Relaxed structures: CsCl

Films of CsCl with (001) faces were cut to different thicknesses. Each has the bulk's composition, and bare surfaces. The in-plane lattice was held at the bulk's, and all atoms relaxed.

The (001) surface of CsCl (Fm-3m), 3.5 Å film, relaxed in PBEsol (VASP):
2
Lattice="4.8793 0 0 0 4.8793 0 0 0 13" pbc="T T F"
Cl 0 0 6.5
Cs 2.44 2.44 6.5

The (001) surface of CsCl (Fm-3m), 6.9 Å film, relaxed in PBEsol (VASP):
4
Lattice="4.8793 0 0 0 4.8793 0 0 0 16.4501" pbc="T T F"
Cs 2.44 2.44 6.519
Cl 0 0 6.563
Cs 0 0 9.931
Cl 2.44 2.44 9.888

The (001) surface of CsCl (Fm-3m), 10.4 Å film, relaxed in PBEsol (VASP):
6
Lattice="4.8793 0 0 0 4.8793 0 0 0 19.9002" pbc="T T F"
Cl 0 0 6.532
Cs 2.44 2.44 6.529
Cs 0 0 9.95
Cl 2.44 2.44 9.95
Cl 0 0 13.368
Cs 2.44 2.44 13.371
